Relaxed structures: HfSn2S6

In HfSn2S6 at 2 GPa, every S atom was replaced by O, Se or Te. Each began in the structure of HfSn2S6, and the atoms and the lattice relaxed at 2 GPa within its symmetry.

HfSn2S6 (R-3), at 2 GPa, relaxed in r2SCAN+D3(BJ)-ATM (our DFT code):
{"group": "R-3", "cell": {"a": 6.3, "c": 17.229}, "sites": [["Hf", "3a", 0, 0, 0], ["S", "18f", 0.0002, 0.3323, 0.7512], ["Sn", "6c", 0, 0, 0.3338]]}

HfSn2O6 (R-3), at 2 GPa, relaxed in r2SCAN+D3(BJ) (our DFT code):
{"group": "R-3", "cell": {"a": 5.547, "c": 13.113}, "sites": [["Hf", "3a", 0, 0, 0], ["O", "18f", 0.0013, 0.6642, 0.9258], ["Sn", "6c", 0, 0, 0.3344]]}

HfSn2O6 (R-3), at 2 GPa, relaxed in rVV10 (our DFT code):
{"group": "R-3", "cell": {"a": 5.652, "c": 13.007}, "sites": [["Hf", "3a", 0, 0, 0], ["O", "18f", 0.0006, 0.6688, 0.2573], ["Sn", "6c", 0, 0, 0.3346]]}

HfSn2O6 (R-3), at 2 GPa, relaxed in r2SCAN+D3(BJ)-ATM (our DFT code):
{"group": "R-3", "cell": {"a": 5.549, "c": 13.173}, "sites": [["Hf", "3a", 0, 0, 0], ["O", "18f", 0.0012, 0.6642, 0.9262], ["Sn", "6c", 0, 0, 0.3344]]}

HfSn2O6 (R-3), at 2 GPa, relaxed in HSE06+D3(BJ) (our DFT code):
{"group": "R-3", "cell": {"a": 5.522, "c": 12.982}, "sites": [["Hf", "3a", 0, 0, 0], ["O", "18f", 0.0014, 0.6635, 0.9255], ["Sn", "6c", 0, 0, 0.3345]]}

HfSn2Se6 (R-3), at 2 GPa, relaxed in r2SCAN+D3(BJ) (our DFT code):
{"group": "R-3", "cell": {"a": 6.55, "c": 18.024}, "sites": [["Hf", "3a", 0, 0, 0], ["Se", "18f", 0.0005, 0.3357, 0.5795], ["Sn", "6c", 0, 0, 0.334]]}

HfSn2Se6 (R-3), at 2 GPa, relaxed in rVV10 (our DFT code):
{"group": "R-3", "cell": {"a": 6.731, "c": 17.581}, "sites": [["Hf", "3a", 0, 0, 0], ["Se", "18f", 0.0019, 0.6748, 0.9093], ["Sn", "6c", 0, 0, 0.3339]]}

HfSn2Se6 (R-3), at 2 GPa, relaxed in r2SCAN+D3(BJ)-ATM (our DFT code):
{"group": "R-3", "cell": {"a": 6.556, "c": 18.109}, "sites": [["Hf", "3a", 0, 0, 0], ["Se", "18f", 0.0006, 0.3356, 0.5799], ["Sn", "6c", 0, 0, 0.3339]]}

HfSn2Se6 (R-3), at 2 GPa, relaxed in HSE06+D3(BJ) (our DFT code):
{"group": "R-3", "cell": {"a": 6.473, "c": 17.537}, "sites": [["Hf", "3a", 0, 0, 0], ["Se", "18f", 0.001, 0.336, 0.423], ["Sn", "6c", 0, 0, 0.3344]]}

HfSn2Te6 (R-3), at 2 GPa, relaxed in r2SCAN+D3(BJ) (our DFT code):
{"group": "R-3", "cell": {"a": 7.143, "c": 18.499}, "sites": [["Hf", "3a", 0, 0, 0], ["Sn", "6c", 0, 0, 0.3352], ["Te", "18f", 0.0036, 0.6786, 0.9083]]}

HfSn2Te6 (R-3), at 2 GPa, relaxed in rVV10 (our DFT code):
{"group": "R-3", "cell": {"a": 7.399, "c": 17.944}, "sites": [["Hf", "3a", 0, 0, 0], ["Sn", "6c", 0, 0, 0.3344], ["Te", "18f", 0.001, 0.6867, 0.9044]]}

HfSn2Te6 (R-3), at 2 GPa, relaxed in r2SCAN+D3(BJ)-ATM (our DFT code):
{"group": "R-3", "cell": {"a": 7.151, "c": 18.561}, "sites": [["Hf", "3a", 0, 0, 0], ["Sn", "6c", 0, 0, 0.3352], ["Te", "18f", 0.0035, 0.325, 0.9086]]}

HfSn2Te6 (R-3), at 2 GPa, relaxed in HSE06+D3(BJ) (our DFT code):
{"group": "R-3", "cell": {"a": 7.004, "c": 18.072}, "sites": [["Hf", "3a", 0, 0, 0], ["Sn", "6c", 0, 0, 0.3357], ["Te", "18f", 0.0046, 0.6769, 0.9055]]}

HfSn2Te6 (R-3), at 2 GPa, relaxed in optB88-vdW (CP2K):
{"group": "R-3", "cell": {"a": 7.374, "c": 18.255}, "sites": [["Hf", "3a", 0, 0, 0], ["Sn", "6c", 0, 0, 0.3341], ["Te", "18f", 0.0006, 0.687, 0.9059]]}
